Crystal record: CuSnSbSe3 (P21/m)

The starting structure is a calculated one from the Alexandria database (agm005032936).

Method
PBEsol: plane-wave DFT (our DFT code), gave the structure
HSE06: hybrid DFT (VASP), at the PBEsol geometry
MACE-MPA-0: machine-learned potential, relaxed for itself

Computing times, on virtual CPUs of a shared AMD EPYC server
Method | k-points | One run
PBEsol (our DFT code) | 3×6×3 | 46 s on 1 CPU
r2SCAN (VASP) | 3×6×3 | not given
SCAN0 (VASP) | 2×4×2 | not given
HSE06 (VASP) | 2×4×2 | not given
MACE-MPA-0 | n/a | under 1 s on 1 CPU
One run is the wall time to compute the 12-atom cell from scratch, at fixed geometry with those k-points, plus any analysis of its bands, orbitals and charges, which differs between methods.

Spin-orbit coupling is left out of the properties listed below, though the crystal holds Sb.

Properties
Property | PBEsol | HSE06 | MACE-MPA-0
Band gap (eV) | 0.28 | 0.71 | n/a
Formation energy (eV/atom) | −0.259 | n/a | −0.259
Volume per atom (Å³) | 23.80 | n/a | 26.67
Bulk modulus (GPa) | 41 | n/a | 23
Shear modulus (GPa) | 19 | n/a | 12

SCAN0 typically makes a semiconductor's gap 0.7 eV too wide. The hybrid SCAN0 in the program VASP disagrees on the band gap, giving 1.22 eV.

Stability
At 0 K, PBEsol finds no imaginary vibration at the zone centre.

Structure
The crystal is monoclinic (P21/m). Its primitive cell in fractional coordinates:
a, b, c = 8.244, 3.993, 8.829 Å; α, β, γ = 90°, 100.65°, 90°
Cu 0.0703 0.75 0.0757
Cu 0.9297 0.25 0.9243
Se 0.0962 0.75 0.3613
Se 0.9038 0.25 0.6387
Se 0.5819 0.75 0.3281
Se 0.4181 0.25 0.6719
Se 0.7662 0.75 0.9836
Se 0.2338 0.25 0.0164
Sn 0.1707 0.75 0.7623
Sn 0.8293 0.25 0.2377
Sb 0.6654 0.75 0.647
Sb 0.3346 0.25 0.353

Sb has 6 Se at 2.77 to 2.93 Å.